Relaxed structures: Ga3As2Sb

Biaxial strain was applied to Ga3As2Sb in the (001) plane. Positive strain is tensile. The atoms and the rest of the lattice relaxed, so that the only stress is the imposed one.

Ga3As2Sb (Imm2), -1.5% biaxial strain in the (001) plane, relaxed in PBEsol (VASP):
{"group": "Imm2", "cell": {"a": 4.051, "b": 12.141, "c": 5.884}, "sites": [["As", "4d", 0, 0.1686, 0.7497], ["Ga", "2a", 0, 0, 0.9762], ["Ga", "4d", 0, 0.3248, 0.0117], ["Sb", "2b", 0, 0.5, 0.7509]]}

Ga3As2Sb (Imm2), -0.75% biaxial strain in the (001) plane, relaxed in PBEsol (VASP):
{"group": "Imm2", "cell": {"a": 4.082, "b": 12.233, "c": 5.845}, "sites": [["As", "4d", 0, 0.1685, 0.2503], ["Ga", "2a", 0, 0, 0.0237], ["Ga", "4d", 0, 0.3247, 0.9883], ["Sb", "2b", 0, 0.5, 0.2491]]}

Ga3As2Sb (Imm2), +0.75% biaxial strain in the (001) plane, relaxed in PBEsol (VASP):
{"group": "Imm2", "cell": {"a": 4.144, "b": 12.418, "c": 5.766}, "sites": [["As", "4d", 0, 0.1682, 0.2504], ["Ga", "2a", 0, 0, 0.0234], ["Ga", "4d", 0, 0.3247, 0.9885], ["Sb", "2b", 0, 0.5, 0.2489]]}

Ga3As2Sb (Imm2), +1.5% biaxial strain in the (001) plane, relaxed in PBEsol (VASP):
{"group": "Imm2", "cell": {"a": 4.175, "b": 12.51, "c": 5.726}, "sites": [["As", "4d", 0, 0.1681, 0.7496], ["Ga", "2a", 0, 0, 0.9767], ["Ga", "4d", 0, 0.3246, 0.0115], ["Sb", "2b", 0, 0.5, 0.7512]]}

Ga3As2Sb (Imm2), +1.5% biaxial strain in the (001) plane, other dimensions held, relaxed in PBEsol (VASP):
{"group": "Imm2", "cell": {"a": 4.175, "b": 12.51, "c": 5.805}, "sites": [["As", "4d", 0, 0.1682, 0.2502], ["Ga", "2a", 0, 0, 0.0233], ["Ga", "4d", 0, 0.3247, 0.9886], ["Sb", "2b", 0, 0.5, 0.2491]]}
